Ti2PtPdCu2Al2 (P-4m2)

This crystal was derived from Ti2PtNiCu2Al2 (P-4m2) by replacing Ni by Pd.

How was it computed?
Our DFT code relaxed the cell in r2SCAN, with our DFT code's soft PAW datasets, plane waves to 500 eV, Gaussian smearing of 0.1 eV. A copy was also relaxed with PBEsol (our DFT code).

Computing times, on virtual CPUs of a shared AMD EPYC server
Method | k-points | One run
r2SCAN (our DFT code) | 9×9×6 | 61 s on 1 CPU
PBEsol (our DFT code) | 9×9×6 | 42 s on 1 CPU
SCAN (VASP) | 9×9×6 | not given
HSE06 (our DFT code) | 7×7×5 | 52 s on 4 CPUs
One run is the wall time to compute the 8-atom cell from scratch, at fixed geometry with those k-points, plus any analysis of its bands, orbitals and charges, which differs between methods.

The resistivity is only the part that phonons cause in a perfect, ordered crystal, by the Boltzmann equation with harmonic phonons and no thermal expansion. In tests, half of 74 compounds measured 1.1 to 2 times r2SCAN's value, or 1.2 to 2.1 times PBEsol's, in part from their defects. A quarter measured more, carbides often several times as much, and a few about a third less than was computed. Spin-orbit coupling is left out, and can matter with Pt: in tests with Ta, W, Re, Ir and Pt, leaving it out put the resistivity 4 to 36% low. With a mean free path under about 3 nm a real metal's resistivity begins to saturate. That is left out, and may be why PBEsol puts titanium's and vanadium's about 25% high. Vanadium's is 60% high in r2SCAN, which makes its coupling too strong. The mean over directions is the inverse of the mean conductivity, and is near a polycrystal's value.

Where are the atoms?
The crystal is tetragonal (P-4m2). Its primitive cell in POSCAR format:
Ti2PtPdCu2Al2
1.0
4.3101 0 0
0 4.3101 0
0 0 6.1398
Al Ti Pd Cu Pt
2 2 1 2 1
Direct
0 0.5 0.7521
0.5 0 0.2479
0 0.5 0.2508
0.5 0 0.7492
0 0 0
0.5 0.5 0
0 0 0.5
0.5 0.5 0.5

What is known of its stability?
At 0 K, r2SCAN finds no imaginary vibration in a supercell of 144 atoms, though the machine-learned potential SevenNet-0 finds almost no stiffness against one strain.

What does the calculation predict?
Property | r2SCAN | PBEsol
Formation energy (eV/atom) | −0.673 | −0.642
Volume per atom (Å³) | 14.26 | 14.07
Resistivity from phonons at 300 K (mean over directions), in μΩ cm | 78.7 | 88.1
Bulk modulus (GPa) | n/a | 170

It has no band gap in r2SCAN. It has none in HSE06 either. The force field EAM has no result, as it relaxes the crystal to another structure.